Relaxed structures: InGa5P2As4

One point defect at a time was put into InGa5P2As4: Ga vacancy (site 3 of 5); As-on-Ga antisite (site 5 of 5); As vacancy (site 1 of 4). The perfect cell has 24 atoms. Its lattice was held, and the atoms relaxed.

InGa5P2As4 (Pm), relaxed in PBEsol+D3(BJ) (GPAW):
{"group": "Pm", "cell": {"a": 6.899, "b": 3.987, "c": 9.746, "beta": 90.08}, "sites": [["As", "1a", 0.0008, 0, 0.7401], ["As", "1a", 0.3474, 0, 0.0823], ["As", "1a", 0.6642, 0, 0.4207], ["As", "1b", 0.1676, 0.5, 0.4126], ["Ga", "1a", 0.336, 0, 0.3311], ["Ga", "1a", 0.6596, 0, 0.67], ["Ga", "1b", 0.1764, 0.5, 0.6644], ["Ga", "1b", 0.5059, 0.5, 0.9954], ["Ga", "1b", 0.8286, 0.5, 0.3355], ["In", "1a", 0.9931, 0, 0.0043], ["P", "1b", 0.5024, 0.5, 0.7507], ["P", "1b", 0.818, 0.5, 0.093]]}

InGa5P2As4 (Pm), relaxed in LDA (CP2K):
{"group": "Pm", "cell": {"a": 6.886, "b": 3.977, "c": 9.722, "beta": 90.13}, "sites": [["As", "1a", 0.0009, 0, 0.739], ["As", "1a", 0.3488, 0, 0.0826], ["As", "1a", 0.6637, 0, 0.4208], ["As", "1b", 0.1677, 0.5, 0.4123], ["Ga", "1a", 0.336, 0, 0.331], ["Ga", "1a", 0.6591, 0, 0.67], ["Ga", "1b", 0.177, 0.5, 0.6642], ["Ga", "1b", 0.5065, 0.5, 0.9955], ["Ga", "1b", 0.828, 0.5, 0.3354], ["In", "1a", 0.9934, 0, 0.0043], ["P", "1b", 0.5025, 0.5, 0.7511], ["P", "1b", 0.8164, 0.5, 0.0938]]}

A neutral Ga vacancy (site 3 of 5) in InGa5P2As4 (Pm), 24-atom cell, relaxed in PBEsol (VASP):
23
Lattice="-6.9317 4.0046 0.0074 6.9317 4.0046 -0.0074 0.0104 4.0046 -9.7867" pbc="T T T"
Ga -3.427 6.007 -9.761
In 0.016 8.078 -9.667
In 0.016 11.945 -9.667
As 2.607 7.792 -9.071
As -4.325 8.227 -9.064
P -1.225 6.007 -8.865
P -1.52 10.011 -8.904
Ga 5.732 6.007 -6.578
Ga -4.582 8.028 -6.628
Ga 2.349 7.991 -6.635
Ga -1.185 6.007 -6.5
As -5.759 6.007 -5.815
As 1.178 6.007 -5.744
As -2.332 4.003 -5.649
As -2.332 8.011 -5.649
Ga -5.705 6.007 -3.293
Ga 1.221 6.007 -3.261
Ga -2.409 4.039 -3.168
Ga 4.522 3.97 -3.175
As -0.015 4.002 -2.525
As -0.015 8.012 -2.525
P -3.516 6.007 -2.397
P 3.477 6.007 -2.407

A neutral Ga vacancy (site 3 of 5) in InGa5P2As4 (Pm), 24-atom cell, relaxed in LDA (CP2K):
23
Lattice="-6.8864 3.9772 0.0077 6.8864 3.9772 -0.0077 0.0109 3.9772 -9.7222" pbc="T T T"
Ga -3.408 5.966 -9.695
In 0.019 8.021 -9.608
In 0.019 11.865 -9.608
As 2.593 7.731 -9.014
As -4.294 8.178 -9.007
P -1.218 5.966 -8.807
P -1.512 9.943 -8.847
Ga 2.334 7.937 -6.594
Ga -4.553 7.972 -6.586
Ga -1.176 5.966 -6.454
Ga 5.696 5.966 -6.531
As -5.72 5.966 -5.776
As 1.172 5.966 -5.706
As -2.318 3.975 -5.611
As -2.318 7.956 -5.611
Ga -5.667 5.966 -3.272
Ga 4.493 3.943 -3.154
Ga 1.212 5.966 -3.241
Ga -2.393 4.012 -3.146
As -0.014 3.975 -2.51
As -0.014 7.957 -2.51
P -3.493 5.966 -2.369
P 3.453 5.966 -2.389

A neutral As-on-Ga antisite (site 5 of 5) in InGa5P2As4 (Pm), 24-atom cell, relaxed in PBEsol (VASP):
24
Lattice="-6.9317 4.0046 0.0074 6.9317 4.0046 -0.0074 0.0104 4.0046 -9.7867" pbc="T T T"
In -0.057 8.01 -9.761
In 6.875 8.009 -9.768
As -4.524 8.003 -8.993
As 2.407 8.016 -9
P -1.278 6.007 -8.887
P -1.298 10.011 -8.887
Ga -4.595 8.039 -6.577
Ga 2.336 7.98 -6.584
Ga -1.17 6.007 -6.535
As 5.798 6.007 -6.46
As 1.164 6.007 -5.753
As -5.58 6.007 -5.691
As -2.372 4.083 -5.644
As -2.372 7.93 -5.644
Ga 1.226 6.007 -3.281
Ga -2.366 4.008 -3.195
Ga 4.566 4.001 -3.202
Ga -5.668 6.007 -3.241
As 0.008 4 -2.572
As 0.008 8.013 -2.572
P 3.48 6.007 -2.456
P -3.431 6.007 -2.407
Ga 3.499 6.007 -0.067
Ga -3.451 6.007 -0.044

A neutral As-on-Ga antisite (site 5 of 5) in InGa5P2As4 (Pm), 24-atom cell, relaxed in LDA (CP2K):
24
Lattice="-6.8864 3.9772 0.0077 6.8864 3.9772 -0.0077 0.0109 3.9772 -9.7222" pbc="T T T"
In -0.054 7.957 -9.698
In 6.833 7.952 -9.705
As -4.494 7.948 -8.931
As 2.392 7.961 -8.939
P -1.27 5.966 -8.832
P -1.289 9.943 -8.829
Ga -1.165 5.966 -6.494
Ga 2.321 7.925 -6.539
Ga -4.566 7.984 -6.531
As 5.765 5.966 -6.413
As 1.154 5.966 -5.716
As -2.356 4.055 -5.608
As -5.538 5.966 -5.648
As -2.356 7.877 -5.608
Ga 1.217 5.966 -3.262
Ga -2.35 3.981 -3.175
Ga 4.537 3.973 -3.183
Ga -5.632 5.966 -3.216
As 0.007 3.974 -2.555
As 0.007 7.958 -2.555
P -3.409 5.966 -2.39
P 3.456 5.966 -2.443
Ga 3.474 5.966 -0.069
Ga -3.43 5.966 -0.042

A neutral As vacancy (site 1 of 4) in InGa5P2As4 (Pm), 24-atom cell, relaxed in PBEsol (VASP):
23
Lattice="-6.9317 4.0046 0.0074 6.9317 4.0046 -0.0074 0.0104 4.0046 -9.7867" pbc="T T T"
Ga 3.509 6.063 -9.743
Ga 3.509 9.955 -9.743
In -0.09 4.005 -9.618
As -4.518 8.009 -8.955
As 2.207 8.009 -9.04
P -1.217 6.132 -8.95
P -1.217 9.886 -8.95
Ga -1.169 6.036 -6.56
Ga -1.169 9.983 -6.56
Ga -4.58 8.009 -6.523
Ga 2.324 8.009 -6.516
As -5.774 6.029 -5.679
As 1.158 5.985 -5.686
As -2.309 8.009 -5.652
As -2.269 4.005 -5.641
Ga 4.561 4.005 -3.222
Ga -5.636 5.929 -3.211
Ga 1.296 6.085 -3.219
Ga -2.273 4.005 -3.092
P -3.421 6.013 -2.364
P 3.51 6.001 -2.371
As -0.018 8.009 -2.448
In -0.135 4.005 -0.703

A neutral As vacancy (site 1 of 4) in InGa5P2As4 (Pm), 24-atom cell, relaxed in PBEsol+D3(BJ) (GPAW):
23
Lattice="-6.8992 3.9869 0.005 6.8992 3.9869 -0.005 0.0071 3.9869 -9.7458" pbc="T T T"
Ga 3.494 6.035 -9.695
Ga 3.494 9.912 -9.695
In -0.102 3.987 -9.581
As 2.184 7.974 -8.99
P -1.182 6.129 -8.94
As -4.513 7.974 -8.924
P -1.182 9.819 -8.94
Ga -1.154 6.019 -6.544
Ga -4.566 7.974 -6.5
Ga 2.298 7.974 -6.465
Ga -1.154 9.928 -6.544
As -2.254 3.987 -5.641
As -5.755 6.011 -5.631
As 1.144 5.95 -5.636
As -2.301 7.974 -5.63
Ga 4.544 3.987 -3.202
Ga -5.654 5.958 -3.16
Ga 1.245 6.002 -3.165
Ga -2.257 3.987 -3.104
P -3.41 5.984 -2.356
P 3.489 5.976 -2.361
As -0.019 7.974 -2.429
In -0.097 3.987 -0.758

A neutral As vacancy (site 1 of 4) in InGa5P2As4 (Pm), 24-atom cell, relaxed in LDA (CP2K):
23
Lattice="-6.8864 3.9772 0.0077 6.8864 3.9772 -0.0077 0.0109 3.9772 -9.7222" pbc="T T T"
Ga 3.485 6.022 -9.681
Ga 3.485 9.887 -9.681
In -0.086 3.977 -9.563
As 2.194 7.954 -8.977
P -1.208 6.09 -8.893
As -4.488 7.954 -8.896
P -1.208 9.819 -8.893
Ga -1.159 5.995 -6.515
Ga -4.55 7.954 -6.481
Ga 2.308 7.954 -6.467
Ga -1.159 9.913 -6.515
As -2.253 3.977 -5.604
As 1.151 5.942 -5.647
As -5.735 5.99 -5.639
As -2.294 7.954 -5.616
Ga 4.535 3.977 -3.203
Ga -5.607 5.9 -3.185
Ga 1.28 6.032 -3.193
Ga -2.26 3.977 -3.072
P 3.487 5.959 -2.356
As -0.017 7.954 -2.437
P -3.4 5.973 -2.349
In -0.129 3.977 -0.696
